Relaxed structures: MnCoGa2

A uniaxial stress strained MnCoGa2 along [001]. Positive strain is tensile. The atoms and the rest of the lattice relaxed, so that the only stress is the imposed one.

MnCoGa2 (I4/mmm), spin-polarized, relaxed in PBEsol (GPAW):
{"group": "I4/mmm", "cell": {"a": 3.875, "c": 6.605}, "sites": [["Co", "2a", 0, 0, 0], ["Ga", "4d", 0, 0.5, 0.25], ["Mn", "2b", 0, 0, 0.5]]}

MnCoGa2 (I4/mmm), -0.75% uniaxial strain along [001], spin-polarized, relaxed in PBEsol (GPAW):
{"group": "I4/mmm", "cell": {"a": 3.886, "c": 6.556}, "sites": [["Co", "2a", 0, 0, 0], ["Ga", "4d", 0, 0.5, 0.25], ["Mn", "2b", 0, 0, 0.5]]}

MnCoGa2 (I4/mmm), -1.5% uniaxial strain along [001], spin-polarized, relaxed in PBEsol (GPAW):
{"group": "I4/mmm", "cell": {"a": 3.898, "c": 6.507}, "sites": [["Co", "2a", 0, 0, 0], ["Ga", "4d", 0, 0.5, 0.25], ["Mn", "2b", 0, 0, 0.5]]}

MnCoGa2 (I4/mmm), -2.25% uniaxial strain along [001], spin-polarized, relaxed in PBEsol (GPAW):
{"group": "I4/mmm", "cell": {"a": 3.91, "c": 6.457}, "sites": [["Co", "2a", 0, 0, 0], ["Ga", "4d", 0, 0.5, 0.25], ["Mn", "2b", 0, 0, 0.5]]}

MnCoGa2 (I4/mmm), -2.25% uniaxial strain along [001], other dimensions held, spin-polarized, relaxed in PBEsol (GPAW):
{"group": "I4/mmm", "cell": {"a": 3.875, "c": 6.457}, "sites": [["Co", "2a", 0, 0, 0], ["Ga", "4d", 0, 0.5, 0.25], ["Mn", "2b", 0, 0, 0.5]]}
